Relaxed structures: Sc2InAlN4

Shear strain was applied to Sc2InAlN4 between [100] and [010]. The strain is the decrease of the right angle between them, in hundredths of a radian. Indices refer to the conventional cell of the ordered crystal (P2/m). On the hexagonal axes of the simpler crystal in which Al and In aren't told apart, [010] is of the type <11-20>. Only the atoms relaxed in the strained cells.

Sc2InAlN4 (P2/m), +1.8% shear strain between [100] and [010], relaxed in PBEsol (VASP):
{"group": "P-1", "cell": {"a": 3.158, "b": 5.352, "c": 5.469, "alpha": 70.38, "beta": 89.65, "gamma": 88.97}, "sites": [["Al", "1g", 0, 0.5, 0.5], ["In", "1e", 0.5, 0.5, 0], ["N", "2i", 0.0005, 0.7489, 0.7329], ["N", "2i", 0.4961, 0.256, 0.7352], ["Sc", "1a", 0, 0, 0], ["Sc", "1f", 0.5, 0, 0.5]]}

Sc2InAlN4 (P2/m), +3.6% shear strain between [100] and [010], relaxed in PBEsol (VASP):
{"group": "P-1", "cell": {"a": 3.158, "b": 5.352, "c": 5.469, "alpha": 70.38, "beta": 89.31, "gamma": 87.94}, "sites": [["Al", "1g", 0, 0.5, 0.5], ["In", "1e", 0.5, 0.5, 0], ["N", "2i", 0.0011, 0.7489, 0.733], ["N", "2i", 0.4921, 0.2559, 0.7352], ["Sc", "1a", 0, 0, 0], ["Sc", "1f", 0.5, 0, 0.5]]}

Sc2InAlN4 (P2/m), +5.4% shear strain between [100] and [010], relaxed in PBEsol (VASP):
{"group": "P-1", "cell": {"a": 3.159, "b": 5.353, "c": 5.469, "alpha": 70.37, "beta": 88.96, "gamma": 86.91}, "sites": [["Al", "1g", 0, 0.5, 0.5], ["In", "1e", 0.5, 0.5, 0], ["N", "2i", 0.0017, 0.749, 0.7331], ["N", "2i", 0.4882, 0.2557, 0.7353], ["Sc", "1a", 0, 0, 0], ["Sc", "1f", 0.5, 0, 0.5]]}
